Relaxed structures: Sr2FeNbO6

In Sr2FeNbO6, every Nb atom was replaced by Ta or Bi. Each began in the structure of Sr2FeNbO6, and the atoms and the lattice relaxed within its symmetry.

Sr2FeBiO6 (P4/mmm), spin-polarized, unstable to distortion according to a learned potential, relaxed in PBEsol (VASP):
{"group": "P4/mmm", "cell": {"a": 4.1, "c": 8.03}, "sites": [["Bi", "1a", 0, 0, 0], ["Fe", "1b", 0, 0, 0.5], ["O", "2e", 0, 0.5, 0.5], ["O", "2f", 0, 0.5, 0], ["O", "2g", 0, 0, 0.2713], ["Sr", "2h", 0.5, 0.5, 0.2871]]}

Sr2FeBiO6 (P4/mmm), held on the lattice of Sr2FeNbO6, spin-polarized, relaxed in r2SCAN (VASP):
{"group": "P4/mmm", "cell": {"a": 3.964, "c": 8.057}, "sites": [["Bi", "1a", 0, 0, 0], ["Fe", "1b", 0, 0, 0.5], ["O", "2e", 0, 0.5, 0.5], ["O", "2f", 0, 0.5, 0], ["O", "2g", 0, 0, 0.2572], ["Sr", "2h", 0.5, 0.5, 0.2827]]}

Sr2FeBiO6 (P4/mmm), held on the lattice of Sr2FeNbO6, spin-polarized, relaxed in PBEsol (VASP) (doubtful):
{"group": "P4/mmm", "cell": {"a": 3.932, "c": 7.863}, "sites": [["Bi", "1a", 0, 0, 0], ["Fe", "1b", 0, 0, 0.5], ["O", "2e", 0, 0.5, 0.5], ["O", "2f", 0, 0.5, 0], ["O", "2g", 0, 0, 0.2653], ["Sr", "2h", 0.5, 0.5, 0.2845]]}
